Relaxed structures from a DFT study of interstitial Si in GeO2 (P3121)

They can include metastable forms and reference structures, such as a clean host or a free molecule. Learned potentials proposed many of the starting structures, and made any amorphous part.

A periodic cell (Ge24O48Si, charge +4), relaxed in r2SCAN:
73
Lattice="-4.9875 -8.6387 0 -9.9751 0 0 0 0 -11.3487" pbc="T T T"
Ge -8.706 -6.409 -11.321
Ge -3.668 -6.025 -11.327
Ge -6.231 -1.905 -11.266
O -9.637 -4.865 -11.023
O -4.325 -4.476 -10.893
O -6.739 -0.266 -10.895
O -2.039 -0.05 -10.907
O -11.269 -3.276 -10.48
O -13.465 -6.996 -9.903
O -8.867 -7.166 -9.754
O -6.359 -2.906 -9.827
Ge -12.592 -8.45 -9.41
Ge -5.275 -4.221 -9.376
Ge -7.831 -8.541 -9.302
Ge -10.274 -4.229 -9.317
O -6.214 -5.654 -8.979
O -3.764 -1.339 -8.946
O -8.696 -1.113 -8.946
O -11.231 -5.549 -8.755
O -9.007 -3.798 -8.239
O -11.505 -8.225 -8.043
O -6.688 -8.242 -8.016
O -4.169 -3.951 -8.039
Ge -8.389 -2.24 -7.626
Ge -5.997 -6.68 -7.55
Ge -3.528 -2.395 -7.536
Ge -10.927 -6.687 -7.419
O -1.788 -2.606 -7.223
O -4.308 -6.989 -7.148
O -6.749 -2.582 -7.1
O -9.249 -6.838 -6.925
O -9.259 -1.77 -6.155
O -6.74 -6.011 -6.076
O -4.263 -1.748 -6.064
O -11.8 -6.083 -6.015
Ge -10.947 -2.01 -5.765
Ge -13.507 -6.366 -5.692
Ge -5.96 -2.002 -5.628
Ge -8.374 -6.292 -5.492
O -4.145 -4.795 -5.178
O -1.563 -0.476 -5.105
O -6.59 -0.448 -5.071
O -8.911 -4.742 -4.778
O -11.27 -3.112 -4.39
O -13.817 -7.461 -4.326
O -6.217 -3.094 -4.25
O -8.605 -7.426 -4.134
Ge -5.281 -4.529 -3.884
Ge -7.81 -0.158 -3.851
Ge -10.329 -4.448 -3.818
Ge -2.695 -0.228 -3.808
O -11.265 -5.855 -3.381
O -6.302 -5.891 -3.368
O -8.812 -1.568 -3.391
O -3.748 -1.513 -3.284
O -4.359 -4.202 -2.364
O -12.022 -8.366 -2.276
O -6.668 -8.499 -2.205
Ge -11.161 -6.892 -1.976
O -9.907 -3.838 -1.98
Ge -3.884 -2.597 -1.913
Ge -6.134 -6.72 -1.842
Ge -8.732 -2.325 -1.825
O -9.589 -7.187 -1.292
O -2.105 -2.702 -1.311
O -4.493 -6.949 -1.237
O -7.186 -2.756 -1.181
O -11.951 -5.526 -0.798
Ge -1.403 -1.073 -0.767
O -7.134 -5.962 -0.61
Si -10.998 -4.069 -0.566
O -4.607 -1.725 -0.592
O -9.68 -1.438 -0.618

A periodic cell (Ge24O48Si), relaxed in r2SCAN:
73
Lattice="-4.9875 -8.6387 0 -9.9751 0 0 0 0 -11.3487" pbc="T T T"
Ge -6.14 -1.846 -11.274
Ge -3.904 -6.306 -11.134
O -4.928 -4.846 -10.957
O -8.291 -4.772 -10.823
O -6.939 -0.328 -10.834
Si -11.869 -5.269 -10.691
O -2.23 -3.681 -10.722
O -1.622 -0.87 -10.459
O -8.81 -7.544 -10.13
O -14.23 -7.56 -9.891
Ge -9.425 -3.801 -9.75
O -6.407 -2.819 -9.808
Ge -5.571 -4.323 -9.418
Ge -2.834 -0.173 -9.408
Ge -7.995 -0.075 -9.427
O -11.151 -5.623 -9.24
O -4.047 -1.331 -8.867
O -6.524 -5.674 -8.83
O -8.804 -1.521 -8.842
O -11.942 -8.167 -8.099
O -4.346 -4.051 -8.145
O -6.88 -8.323 -7.997
O -8.852 -4.065 -8.035
Ge -11.209 -6.615 -7.745
Ge -3.751 -2.49 -7.573
Ge -6.226 -6.779 -7.493
O -2.008 -2.638 -7.264
Ge -8.533 -2.478 -7.346
O -9.576 -6.897 -7.155
O -4.555 -7.025 -6.987
O -6.847 -2.473 -6.892
O -12.061 -5.798 -6.425
O -7.023 -6.075 -6.084
O -9.52 -1.738 -6.092
O -4.354 -1.845 -6.038
Ge -8.741 -6.19 -5.763
Ge -1.286 -1.902 -5.826
Ge -3.659 -6.191 -5.715
Ge -6.019 -1.852 -5.466
O -9.291 -4.563 -5.355
O -1.97 -0.349 -5.392
O -4.389 -4.675 -5.195
O -6.599 -0.25 -5.038
O -11.455 -2.954 -4.408
O -8.897 -7.228 -4.329
O -13.604 -7.139 -4.225
O -6.311 -2.945 -4.114
Ge -7.79 -8.546 -3.893
Ge -10.256 -4.14 -3.932
Ge -5.251 -4.295 -3.692
Ge -12.558 -8.423 -3.624
O -11.114 -5.58 -3.382
O -3.948 -1.104 -3.271
O -6.279 -5.573 -3.067
O -8.672 -1.055 -3.115
O -6.438 -8.337 -2.784
O -9.179 -3.797 -2.586
O -4.141 -3.845 -2.403
O -11.485 -8.053 -2.264
Ge -5.857 -6.9 -1.973
Ge -10.554 -6.575 -2.042
Ge -8.563 -2.308 -1.886
Ge -3.665 -2.219 -1.926
O -8.871 -6.903 -1.641
O -1.934 -2.275 -1.647
O -4.16 -6.933 -1.45
O -6.903 -2.557 -1.353
O -10.868 -5.682 -0.535
O -6.557 -6.853 -0.357
O -9.494 -1.969 -0.42
O -4.461 -1.64 -0.437
Ge -8.228 -6.428 -0.027
Ge -11.217 -2.307 -0.018

A periodic cell (Ge54O108Si, charge +3, atomic moments summing to 0.8 μB), relaxed in r2SCAN:
163
Lattice="7.4813 -4.3193 -11.3487 0 8.6387 -11.3487 7.4813 4.3193 11.3487" pbc="T T T"
O 8.097 2.627 -17.407
Ge 6.408 2.323 -16.976
O 5.744 3.878 -16.504
O 3.657 5.588 -15.665
O 6.158 1.227 -15.614
O 8.616 5.609 -15.628
Ge 4.669 4.244 -15.151
Ge 7.165 -0.14 -15.141
Ge 9.491 4.253 -15.018
O 11.527 6.924 -14.866
O 6.093 7.293 -14.677
O 8.544 2.878 -14.594
O 8.133 0.235 -13.694
O 5.626 4.657 -13.721
O 10.583 4.703 -13.594
Ge 6.205 6.248 -13.262
Ge 8.696 1.796 -13.17
O 5.504 1.717 -12.733
O 2.985 6.03 -12.662
O 7.877 5.989 -12.731
O 12.598 5.659 -12.37
Si 11.025 5.317 -12.126
O 7.964 2.628 -11.809
O 5.471 6.983 -11.831
O 10.281 6.635 -11.657
Ge 8.79 -1.907 -11.355
Ge 6.271 2.426 -11.311
Ge 13.714 6.629 -11.284
Ge 8.548 6.714 -11.283
Ge 3.81 6.768 -11.286
O 10.681 4.067 -11.012
O 8.165 -0.322 -10.895
O 13.042 8.202 -10.93
O 3.141 8.334 -10.853
O 5.708 4.018 -10.818
O 8.11 8.333 -10.838
O 8.633 -2.896 -9.896
O 6.134 1.372 -9.904
O 11.178 1.467 -9.882
O 8.421 5.583 -9.91
O 3.651 5.729 -9.872
O 13.683 5.669 -9.817
Ge 7.183 0.03 -9.461
Ge 12.179 8.68 -9.458
Ge 4.696 4.387 -9.414
Ge 9.591 4.403 -9.386
Ge 2.189 8.728 -9.42
Ge 7.14 8.761 -9.413
O 6.162 -1.311 -8.963
O 8.759 2.931 -9.01
O 3.681 3.032 -8.949
O 11.173 7.326 -8.935
O 1.17 7.387 -8.91
O 6.146 7.397 -8.916
O 10.835 4.683 -8.201
O 8.242 0.353 -8.08
O 13.287 8.995 -8.125
O 3.26 9.069 -8.051
O 8.243 9.054 -8.071
O 0.904 4.74 -8.019
O 5.685 4.768 -7.999
Ge 6.403 -2.395 -7.593
Ge 3.915 1.948 -7.572
Ge 8.901 1.892 -7.56
Ge 11.505 6.219 -7.609
Ge 1.428 6.344 -7.509
Ge 6.388 6.31 -7.545
O 8.081 -2.634 -7.093
O 10.572 1.64 -7.08
O 5.594 1.72 -7.103
O 8.081 5.979 -7.139
O 13.162 5.965 -7.098
O 3.118 6.307 -7.002
O 8.075 2.64 -6.191
O 10.665 6.757 -6.157
O 5.629 -1.756 -6.139
O 10.554 -1.74 -6.11
O 3.114 2.624 -6.147
O 13.051 2.566 -6.11
O 5.653 7.038 -6.086
Ge 3.945 -1.966 -5.681
Ge 8.855 -1.932 -5.679
Ge 1.443 2.361 -5.662
Ge 6.402 2.386 -5.685
Ge 8.983 6.546 -5.736
Ge 11.382 2.262 -5.634
Ge 3.997 6.785 -5.568
O 8.434 8.173 -5.283
O 3.307 -0.403 -5.191
O 0.762 3.906 -5.159
O 5.766 3.953 -5.175
O 8.255 -0.385 -5.124
O 10.739 3.818 -5.137
O 3.501 8.373 -4.721
O 6.398 9.867 -4.436
O 11.163 1.101 -4.309
O 1.229 1.282 -4.282
O 6.181 1.328 -4.29
O 8.681 5.558 -4.308
O 3.725 5.665 -4.247
Ge 7.501 8.491 -3.865
Ge 12.308 -0.139 -3.834
Ge 2.274 -0.044 -3.805
Ge 7.173 -0.023 -3.767
Ge 9.709 4.224 -3.762
Ge 4.721 4.271 -3.797
Ge 4.753 9.622 -3.432
O 13.62 2.83 -3.319
O 8.64 2.913 -3.292
O 3.648 2.98 -3.297
O 11.106 7.233 -3.32
O 6.227 7.382 -3.315
O 8.696 11.575 -3.348
O 13.183 0.228 -2.358
O 3.233 0.333 -2.37
O 10.688 4.634 -2.353
O 5.703 4.705 -2.385
O 8.292 8.967 -2.391
O 8.136 0.321 -2.324
Ge 13.803 1.814 -1.878
Ge 3.81 1.922 -1.884
Ge 8.783 1.892 -1.855
Ge 11.306 6.214 -1.89
Ge 6.358 6.254 -1.919
Ge 8.844 10.579 -1.908
O 0.51 1.618 -1.367
O 10.454 1.647 -1.369
O 5.485 1.726 -1.38
O 2.932 6.017 -1.407
O 8.011 6.071 -1.396
O 7.781 11.232 -0.669
O 5.436 7.037 -0.614
O 12.979 2.553 -0.504
O 2.981 2.651 -0.505
O 7.974 2.66 -0.484
O 10.509 6.97 -0.506
Ge 11.3 2.393 -0.011
Ge 6.295 2.467 -0.004
Ge 3.836 6.626 -0.047
Ge 8.847 6.758 0.012
O 10.726 3.992 0.446
O 5.643 4.048 0.457
O 8.192 8.322 0.498
O 11.124 1.364 1.424
O 6.112 1.46 1.447
O 8.666 5.686 1.401
Ge 4.726 4.398 1.925
Ge 9.747 4.374 1.863
Ge 7.305 8.681 1.987
O 8.725 3.019 2.341
O 3.642 3.11 2.421
O 6.247 7.354 2.45
O 5.779 4.707 3.299
O 10.758 4.709 3.269
Ge 9.022 1.936 3.69
Ge 3.873 2.004 3.771
Ge 6.426 6.265 3.825
O 10.67 1.667 4.213
O 5.556 1.716 4.26
O 8.104 6.008 4.273
O 8.217 2.6 5.136
Ge 6.532 2.464 5.505
O 5.951 3.967 6.161

A periodic cell (Ge24O48Si, charge +3, atomic moments summing to 0.8 μB), relaxed in r2SCAN:
73
Lattice="-4.9875 -8.6387 0 -9.9751 0 0 0 0 -11.3487" pbc="T T T"
Ge -8.68 -6.199 -11.319
O -1.845 -0.478 -10.932
O -4.032 -4.885 -10.79
O -6.738 -0.498 -10.816
Ge -12.544 -6.156 -10.685
O -8.963 -4.605 -10.652
O -8.904 -7.426 -10.095
O -11.411 -3.202 -10.134
O -6.247 -3.208 -10.069
O -13.523 -7.342 -9.846
Ge -10.225 -4.298 -9.456
Ge -2.863 -0.099 -9.547
Ge -5.205 -4.419 -9.387
Ge -7.731 -0.214 -9.387
O -6.198 -5.816 -9.062
O -11.411 -5.686 -9.088
O -8.841 -1.498 -8.975
O -3.899 -1.432 -9.036
O -6.901 -8.338 -8.115
O -11.697 -8.409 -8.012
O -4.172 -4.052 -8.036
O -9.43 -4.023 -7.925
Ge -11.256 -6.777 -7.551
Ge -6.2 -6.82 -7.592
Ge -3.626 -2.418 -7.597
Ge -8.652 -2.488 -7.514
O -1.931 -2.638 -7.186
O -9.574 -6.923 -7.084
O -6.95 -2.697 -7.124
O -4.577 -7.122 -6.976
O -12.11 -5.953 -6.264
O -7.054 -5.995 -6.277
O -4.461 -1.775 -6.182
O -9.418 -1.714 -6.135
Ge -1.142 -1.954 -5.769
Ge -8.701 -6.228 -5.718
Ge -6.154 -1.946 -5.733
Ge -3.748 -6.326 -5.638
O -1.869 -0.4 -5.344
O -9.314 -4.683 -5.165
O -6.725 -0.36 -5.225
O -4.474 -4.79 -5.135
O -6.463 -2.963 -4.298
O -11.353 -2.916 -4.307
O -8.707 -7.257 -4.222
O -13.69 -7.266 -4.147
Ge -2.908 -0.221 -3.96
Ge -5.623 -4.419 -3.882
Ge -12.646 -8.637 -3.769
Ge -10.319 -4.234 -3.786
O -3.943 -1.573 -3.463
O -6.725 -5.666 -3.335
O -11.422 -5.5 -3.233
O -8.759 -1.256 -3.248
O -11.475 -8.279 -2.46
O -7.102 -8.227 -2.504
Si -7.576 -6.665 -2.369
O -9.272 -3.921 -2.406
O -4.554 -4.11 -2.34
Ge -3.687 -2.47 -1.974
Ge -11.172 -6.637 -1.933
Ge -8.621 -2.369 -1.899
O -9.174 -6.613 -1.747
O -2.025 -2.766 -1.51
O -6.957 -2.695 -1.423
O -13.113 -6.419 -1.144
Ge -4.734 -5.582 -1.095
O -7.055 -6.149 -0.819
O -4.448 -1.817 -0.546
O -9.499 -1.744 -0.503
O -10.944 -6.214 -0.181
Ge -1.205 -2.019 -0.099
Ge -6.119 -2.031 -0.028

A periodic cell (Ge24O48Si, charge +2), relaxed in r2SCAN:
73
Lattice="-4.9875 -8.6387 0 -9.9751 0 0 0 0 -11.3487" pbc="T T T"
Ge -11.107 -1.967 -11.343
Ge -6.027 -1.678 -11.251
O -4.702 -4.837 -11.008
Ge -6.513 -4.664 -10.968
O -9.38 -4.82 -10.941
O -1.728 -0.365 -10.922
O -6.727 -0.142 -10.836
O -8.834 -7.353 -9.938
O -13.854 -7.225 -9.899
O -11.234 -2.954 -9.878
O -6.075 -2.651 -9.714
Ge -7.613 -8.538 -9.483
Ge -10.238 -4.337 -9.46
Ge -12.733 -8.47 -9.404
O -8.692 -1.263 -8.968
O -11.265 -5.62 -8.86
O -3.564 -1.204 -8.797
O -6.309 -5.037 -8.566
Si -5.786 -3.509 -8.377
O -6.486 -7.96 -8.272
O -9.05 -3.942 -8.182
O -11.678 -8.249 -8.011
O -4.296 -3.625 -7.828
Ge -8.553 -2.361 -7.624
Ge -10.983 -6.709 -7.498
Ge -5.99 -6.477 -7.511
Ge -3.326 -2.216 -7.398
O -6.73 -2.676 -7.179
O -9.28 -6.913 -7.102
O -4.298 -6.725 -7.135
O -1.701 -2.708 -6.992
O -9.186 -1.777 -6.101
O -11.763 -6.105 -6.033
O -6.82 -6.053 -6.019
O -4.274 -1.54 -6.045
Ge -13.462 -6.277 -5.628
Ge -8.52 -6.311 -5.621
Ge -10.863 -2.023 -5.563
Ge -5.904 -1.966 -5.574
O -1.705 -0.493 -5.267
O -6.725 -0.48 -5.207
O -9.17 -4.759 -5.112
O -4.095 -4.729 -5.052
O -13.818 -7.465 -4.362
O -8.771 -7.449 -4.298
O -6.272 -3.151 -4.348
O -11.112 -3.009 -4.143
Ge -2.791 -0.201 -3.896
Ge -7.785 -0.133 -3.824
Ge -10.146 -4.413 -3.682
Ge -5.221 -4.445 -3.733
O -11.323 -5.657 -3.276
O -6.31 -5.749 -3.26
O -8.724 -1.524 -3.308
O -3.836 -1.506 -3.337
O -6.733 -8.536 -2.496
O -11.848 -8.352 -2.387
O -9.09 -4.08 -2.291
O -4.362 -4.001 -2.26
Ge -6.119 -6.984 -2.015
Ge -11.292 -6.759 -1.905
Ge -3.633 -2.449 -1.85
Ge -8.559 -2.462 -1.819
O -9.622 -7.124 -1.46
O -4.489 -7.152 -1.409
O -1.979 -2.742 -1.335
O -6.897 -2.619 -1.15
O -7.104 -6.367 -0.616
O -12.072 -5.999 -0.513
O -9.428 -1.747 -0.472
O -4.38 -1.61 -0.466
Ge -8.847 -6.432 -0.079
Ge -3.772 -6.273 -0.038

A periodic cell (Ge24O48Si, charge +4), relaxed in HSE06:
73
Lattice="-4.9875 -8.6387 0 -9.9751 0 0 0 0 -11.3487" pbc="T T T"
Ge -3.703 -6.252 -11.305
O -9.322 -4.593 -10.852
O -1.795 -0.397 -10.863
O -4.115 -4.632 -10.842
O -7.178 -0.616 -10.84
O -13.925 -7.284 -9.877
O -8.721 -7.092 -9.939
O -6.183 -2.954 -9.925
O -11.239 -2.894 -9.872
Ge -7.869 -8.535 -9.637
Ge -12.877 -8.573 -9.445
Ge -10.28 -4.273 -9.434
Ge -4.978 -4.103 -9.438
O -11.276 -5.574 -8.885
O -5.98 -5.424 -8.872
O -3.891 -1.076 -8.92
O -9.095 -1.06 -8.433
O -11.771 -8.275 -8.165
O -6.685 -8.065 -8.24
O -9.217 -3.893 -8.051
O -3.901 -3.708 -8.123
Ge -11.152 -6.742 -7.609
Ge -6.209 -6.447 -7.571
Ge -3.424 -2.122 -7.6
Ge -8.5 -2.502 -7.403
Ge -0.549 -0.559 -7.317
O -1.708 -1.869 -7.238
O -9.542 -7.038 -7.051
O -6.848 -2.559 -7.054
O -4.856 -7.441 -6.808
O -12.154 -6.221 -6.277
O -7.134 -5.913 -6.255
O -4.282 -1.714 -6.142
O -9.451 -1.598 -6.058
Ge -8.711 -6.393 -5.672
Ge -5.911 -1.986 -5.652
Ge -13.681 -6.534 -5.586
O -4.466 -5.028 -5.273
O -9.386 -4.903 -5.116
O -6.67 -0.504 -5.128
O -1.275 -0.488 -4.718
Si -10.191 -1.683 -4.529
O -8.675 -7.551 -4.402
O -6.238 -3.101 -4.373
O -13.761 -7.585 -4.226
O -10.949 -3.016 -4.128
Ge -5.312 -4.467 -3.822
Ge -10.27 -4.566 -3.668
Ge -7.615 -0.135 -3.738
Ge -2.669 -0.078 -3.648
O -8.881 -1.504 -3.431
O -6.34 -5.756 -3.298
O -3.692 -1.428 -3.316
O -11.381 -5.797 -3.191
O -4.308 -4.01 -2.479
O -11.77 -8.424 -2.285
O -9.206 -4.168 -2.336
O -6.855 -8.241 -2.193
Ge -3.748 -2.464 -1.915
Ge -11.188 -6.836 -1.779
Ge -6.189 -6.676 -1.822
Ge -8.733 -2.611 -1.794
O -7.066 -2.645 -1.416
O -9.514 -6.941 -1.337
O -4.539 -6.892 -1.327
O -2.144 -2.753 -1.296
O -9.641 -1.726 -0.646
O -4.629 -1.679 -0.611
O -7.022 -5.888 -0.512
O -11.991 -6.259 -0.363
Ge -8.673 -6.113 -0.055
Ge -6.229 -1.985 -0.019
Ge -1.278 -1.988 -0.018

A periodic cell (Ge24O48Si, charge +3, net moment 1 μB), relaxed in HSE06:
73
Lattice="-4.9875 -8.6387 0 -9.9751 0 0 0 0 -11.3487" pbc="T T T"
Ge -8.739 -6.456 -11.32
Ge -6.38 -1.694 -11.341
O -6.982 -0.129 -10.861
O -4.388 -4.615 -10.813
O -1.828 -0.384 -10.807
O -9.079 -4.781 -10.71
O -11.269 -2.996 -9.987
O -8.818 -7.392 -9.862
O -6.547 -2.74 -9.911
O -13.592 -6.761 -9.645
Ge -7.304 -4.272 -9.645
Ge -12.76 -8.283 -9.374
Ge -10.231 -4.221 -9.432
Ge -2.788 -0.078 -9.38
Si -4.274 -5.317 -9.335
O -3.715 -1.464 -8.913
O -5.865 -5.581 -8.803
O -11.077 -5.542 -8.799
O -8.819 -0.934 -8.82
O -8.809 -3.658 -8.463
O -3.706 -4.275 -8.26
O -11.593 -8.154 -8.091
O -6.72 -8.239 -8.074
Ge -3.435 -2.648 -7.663
Ge -8.485 -2.075 -7.554
Ge -10.958 -6.677 -7.463
Ge -6.058 -6.8 -7.422
O -1.767 -2.696 -7.149
O -6.896 -2.561 -7.077
O -4.397 -6.974 -6.974
O -9.311 -6.9 -7.005
O -4.318 -2.151 -6.241
O -11.872 -6.043 -6.135
O -6.889 -6.019 -6.132
O -9.401 -1.764 -6.14
Ge -5.956 -2.081 -5.677
Ge -11.064 -2.031 -5.683
Ge -13.479 -6.374 -5.583
Ge -8.523 -6.303 -5.568
O -1.788 -0.514 -5.189
O -9.143 -4.75 -5.124
O -6.545 -0.537 -5.127
O -4.133 -4.875 -4.96
O -13.665 -7.518 -4.309
O -11.245 -3.079 -4.311
O -6.158 -3.096 -4.255
O -8.717 -7.415 -4.249
Ge -5.291 -4.488 -3.751
Ge -10.228 -4.391 -3.807
Ge -7.649 -0.186 -3.813
Ge -2.774 -0.157 -3.806
O -11.222 -5.77 -3.432
O -8.726 -1.468 -3.359
O -3.846 -1.45 -3.291
O -6.428 -5.677 -3.239
O -6.812 -8.384 -2.384
O -11.787 -8.322 -2.368
O -9.366 -3.995 -2.338
O -4.325 -4.041 -2.174
Ge -11.221 -6.731 -1.99
Ge -6.294 -6.807 -1.911
Ge -8.72 -2.437 -1.924
Ge -3.807 -2.288 -1.782
O -4.613 -6.794 -1.447
O -9.662 -7.018 -1.286
O -7.108 -2.604 -1.286
O -2.213 -2.66 -1.239
Ge -3.811 -5.37 -0.912
O -12.111 -5.742 -0.825
O -9.583 -1.728 -0.578
O -7.114 -6.162 -0.504
O -4.713 -1.577 -0.496
Ge -1.226 -1.903 -0.019

A periodic cell (Ge24O48Si, charge +2), relaxed in HSE06:
73
Lattice="-4.9875 -8.6387 0 -9.9751 0 0 0 0 -11.3487" pbc="T T T"
Ge -1.237 -1.917 -11.293
Ge -3.74 -6.32 -11.246
O -9.356 -4.626 -10.874
O -4.225 -4.71 -10.809
O -6.923 -0.38 -10.834
O -1.828 -0.355 -10.801
O -8.977 -7.225 -10.091
O -6.246 -2.885 -9.996
O -13.908 -7.396 -9.876
O -11.198 -2.881 -9.848
Ge -7.954 -8.5 -9.584
Ge -5.181 -4.147 -9.478
Ge -10.246 -4.272 -9.414
Ge -7.802 -0.001 -9.379
O -6.319 -5.37 -8.985
O -3.94 -1.14 -8.962
O -11.304 -5.533 -8.875
O -8.748 -1.329 -8.685
O -6.948 -7.923 -8.211
O -11.751 -8.191 -8.07
O -9.166 -3.99 -8.053
O -4.15 -3.776 -8.122
Ge -11.121 -6.658 -7.559
Ge -6.164 -6.403 -7.638
Ge -3.59 -2.211 -7.62
Ge -8.424 -2.557 -7.464
O -1.904 -2.104 -7.235
Ge -0.832 -0.676 -7.181
O -9.47 -6.934 -7.094
O -4.53 -6.731 -7.132
O -6.779 -2.73 -7.019
O -6.99 -5.971 -6.186
O -11.957 -6.091 -6.135
O -4.373 -1.696 -6.147
O -9.261 -2.05 -5.944
Ge -8.592 -6.425 -5.689
Ge -3.646 -6.262 -5.692
Ge -5.976 -2.031 -5.618
O -6.729 -0.525 -5.153
O -4.206 -4.762 -5.05
O -9.23 -4.999 -4.964
O -1.196 -0.657 -4.748
Si -10.109 -1.871 -4.589
O -8.582 -7.707 -4.529
O -13.825 -7.494 -4.443
O -6.237 -3.066 -4.25
O -10.931 -3.113 -4.045
Ge -7.743 -0.048 -3.854
Ge -5.263 -4.405 -3.713
Ge -2.588 -0.191 -3.717
Ge -10.201 -4.63 -3.596
O -8.909 -1.471 -3.408
O -6.284 -5.744 -3.283
O -3.622 -1.516 -3.321
O -11.427 -5.764 -3.179
O -11.925 -8.374 -2.362
O -6.823 -8.28 -2.26
O -9.164 -4.125 -2.27
O -4.369 -3.984 -2.28
Ge -11.293 -6.836 -1.796
Ge -6.201 -6.71 -1.834
Ge -8.725 -2.525 -1.8
Ge -3.69 -2.45 -1.849
O -9.591 -6.902 -1.457
O -7.06 -2.533 -1.405
O -4.572 -6.94 -1.293
O -2.09 -2.707 -1.228
O -9.606 -1.663 -0.603
O -4.581 -1.591 -0.615
O -7.1 -5.978 -0.538
O -12.051 -6.193 -0.39
Ge -8.767 -6.155 -0.106
Ge -6.195 -1.851 -0.039

A periodic cell (Ge24O48Si, charge +1, net moment 1 μB), relaxed in HSE06:
73
Lattice="-4.9875 -8.6387 0 -9.9751 0 0 0 0 -11.3487" pbc="T T T"
Ge -5.014 -7.139 -10.855
O -9.087 -4.455 -10.892
O -1.603 -0.065 -10.912
O -6.52 -0.506 -10.662
O -3.679 -5.154 -10.27
O -5.877 -3.268 -10.312
Si -12.066 -5.594 -10.194
O -8.703 -7.115 -10.08
O -11.026 -2.515 -9.952
O -13.997 -8.063 -9.788
Ge -10.322 -4.106 -9.644
Ge -7.759 -8.46 -9.543
Ge -4.96 -4.335 -9.355
Ge -7.649 -0.409 -9.349
O -11.797 -6.712 -9.075
O -8.377 -1.959 -9.089
O -3.718 -1.198 -9.074
O -6.078 -5.602 -8.926
O -6.799 -8.128 -8.136
O -9.526 -4.095 -8.058
O -4.208 -3.722 -7.948
O -6.905 -0.167 -7.762
Ge -3.628 -2.128 -7.575
Ge -6.203 -6.628 -7.5
Ge -8.626 -2.685 -7.525
Ge -11.337 -7.184 -7.437
O -9.641 -7.025 -7.137
O -2.022 -2.443 -7.046
O -4.624 -6.899 -6.863
O -7.049 -2.903 -6.81
O -7.22 -5.905 -6.313
O -9.452 -1.693 -6.346
O -4.6 -1.463 -6.312
O -12.05 -6.148 -6.249
Ge -8.837 -6.247 -5.785
Ge -6.184 -1.872 -5.694
Ge -1.086 -1.829 -5.72
Ge -3.683 -6.196 -5.585
O -1.691 -0.26 -5.258
O -9.449 -4.728 -5.217
O -6.736 -0.298 -5.16
O -4.143 -4.586 -5.144
O -8.864 -7.309 -4.406
O -11.204 -2.837 -4.3
O -13.712 -7.194 -4.159
O -6.116 -2.809 -4.22
Ge -7.753 -8.55 -3.931
Ge -10.257 -4.193 -3.767
Ge -5.119 -4.141 -3.768
Ge -12.649 -8.508 -3.747
O -6.124 -5.509 -3.377
O -3.669 -1.296 -3.417
O -8.648 -1.226 -3.338
O -11.336 -5.393 -3.103
O -6.823 -8.105 -2.532
O -9.145 -3.795 -2.48
O -11.648 -8.091 -2.38
O -4.151 -3.804 -2.357
Ge -6.103 -6.61 -2.058
Ge -8.504 -2.267 -1.958
Ge -3.494 -2.241 -1.974
Ge -11.051 -6.558 -1.84
O -9.365 -6.699 -1.463
O -6.875 -2.511 -1.424
O -1.869 -2.437 -1.379
O -4.617 -7.088 -1.237
O -6.893 -5.895 -0.642
O -9.345 -1.468 -0.649
O -4.341 -1.522 -0.635
O -11.799 -6.104 -0.334
Ge -8.545 -6.009 -0.089
Ge -5.933 -1.943 -0.081
Ge -0.99 -1.666 -0.096

A periodic cell (Ge24O48Si), relaxed in HSE06:
73
Lattice="-4.9875 -8.6387 0 -9.9751 0 0 0 0 -11.3487" pbc="T T T"
Ge -6.14 -1.935 -11.285
Ge -3.92 -6.382 -11.082
O -9.587 -5.274 -10.991
O -12.164 -6.329 -10.903
O -6.89 -0.442 -10.842
O -4.46 -4.779 -10.73
O -1.622 -0.81 -10.674
O -8.662 -7.624 -10.102
O -14.184 -7.625 -9.911
O -6.279 -2.924 -9.853
Ge -12.803 -8.61 -9.43
Ge -2.657 -0.206 -9.433
Ge -5.341 -4.275 -9.321
O -6.341 -5.616 -8.871
Ge -10.584 -3.528 -8.863
O -3.744 -1.431 -8.864
O -11.303 -5.156 -8.689
O -8.643 -1.317 -8.746
O -11.713 -7.973 -8.244
O -6.698 -8.302 -8.082
O -4.286 -3.942 -7.965
O -9.142 -3.823 -7.814
Ge -6.086 -6.758 -7.581
Ge -11.12 -6.473 -7.599
Ge -3.61 -2.427 -7.455
Ge -8.444 -2.319 -7.345
O -4.436 -6.929 -7.07
O -9.476 -6.807 -7.113
O -1.902 -2.604 -7.04
O -6.784 -2.487 -6.904
O -6.885 -6.117 -6.185
O -11.971 -6.01 -6.148
O -4.324 -1.693 -6.058
O -9.387 -1.575 -6.061
Ge -8.563 -6.18 -5.777
Ge -3.634 -6.26 -5.671
Ge -11.041 -1.878 -5.643
Ge -5.973 -1.816 -5.52
O -4.259 -4.716 -5.157
O -8.968 -4.573 -5.237
O -1.805 -0.402 -5.167
O -6.652 -0.29 -5.083
O -8.732 -7.22 -4.396
O -11.195 -3.037 -4.365
O -13.775 -7.318 -4.294
O -6.176 -2.899 -4.181
Ge -10.082 -4.292 -3.942
Ge -7.767 -8.523 -3.809
Ge -5.167 -4.245 -3.755
Ge -12.676 -8.542 -3.728
O -10.957 -5.749 -3.642
O -3.993 -1.052 -3.327
O -6.245 -5.467 -3.192
O -8.646 -1.265 -3.211
O -6.627 -8.119 -2.551
O -9.212 -3.915 -2.472
O -11.746 -8.051 -2.355
O -4.114 -3.781 -2.449
Ge -10.831 -6.577 -2.102
Ge -3.731 -2.147 -1.999
Ge -6.049 -6.626 -1.925
Ge -8.524 -2.413 -1.916
O -2.015 -1.991 -1.837
O -9.216 -7.231 -1.625
O -4.408 -6.803 -1.351
O -6.92 -2.681 -1.313
O -6.909 -6.138 -0.474
O -9.461 -1.943 -0.524
O -4.5 -1.701 -0.492
Ge -11.166 -2.144 -0.323
Si -11.124 -5.278 -0.181
Ge -8.545 -6.603 -0.14
O -11.713 -3.788 -0.017
